Triclinic SrCaSnGeSe4 from first principles

This crystal was modelled from SrCaSn2Se4 (P2/m) by replacing 50% of the Sn by Ge in an ordered pattern, then rearranging the Ca and Ge atoms into a pattern of space group P1.

Method
The geometry is from HSE06 (our DFT code, 420 eV cutoff). Values from r2SCAN (our DFT code) and the machine-learned potential PET-OMAD-S follow a separate relaxation.

Computing times, on virtual CPUs of a shared AMD EPYC server
Method | k-points | One run
HSE06 (our DFT code) | 3×3×2 | 2 min on 6 CPUs
r2SCAN (our DFT code) | 3×3×2 | 2.9 min on 2 CPUs
r2SCAN+rVV10 (our DFT code) | 3×3×2 | 68 s on 4 CPUs
TM (VASP) | 3×3×2 | not given
HISS (our DFT code) | 2×2×1 | 81 s on 2 CPUs
PET-OMAD-S | n/a | under 1 s on 1 CPU
One run is the wall time to compute the 24-atom cell from scratch, at fixed geometry with those k-points, plus any analysis of its bands, orbitals and charges, which differs between methods.

Structure
The crystal is triclinic (P1). Its primitive cell in POSCAR format:
SrCaSnGeSe4
1.0
7.4911 -4.3566 0.0252
-2.5283 4.3568 7.0349
-7.3963 -8.5492 -0.092
Ca Ge Se Sr Sn
3 3 12 3 3
Direct
0.174 0.0052 0.6795
0.5003 0.0005 0.0007
0.9963 0.4946 0.9902
0.7918 0.0193 0.3109
0.3746 0.4819 0.3518
0.6356 0.5163 0.6574
0.4397 0.7695 0.1669
0.7314 0.7206 0.5085
0.0997 0.7557 0.8377
0.5788 0.2447 0.842
0.8995 0.2394 0.169
0.2844 0.2816 0.5069
0.0823 0.2485 0.8332
0.4182 0.2644 0.1791
0.7534 0.2333 0.4799
0.5773 0.735 0.8234
0.9154 0.7253 0.1553
0.237 0.7566 0.51
0.9978 0.9963 0.002
0.3278 0.9921 0.3334
0.6633 0.002 0.6628
0.5137 0.4997 0.0016
0.8468 0.5056 0.3318
0.1608 0.512 0.666

Properties
Property | HSE06 | r2SCAN | PET-OMAD-S
Band gap (eV) | 2.06 | 1.77 | n/a
Formation energy (eV/atom) | −1.196 | −1.252 | −1.133
Volume per atom (Å³) | 28.19 | 28.21 | 26.77
Bulk modulus (GPa) | n/a | n/a | 38

In HSE06 the gap is direct in this ordered cell.

Stability
At 0 K, PET-OMAD-S finds no imaginary vibration at the zone centre.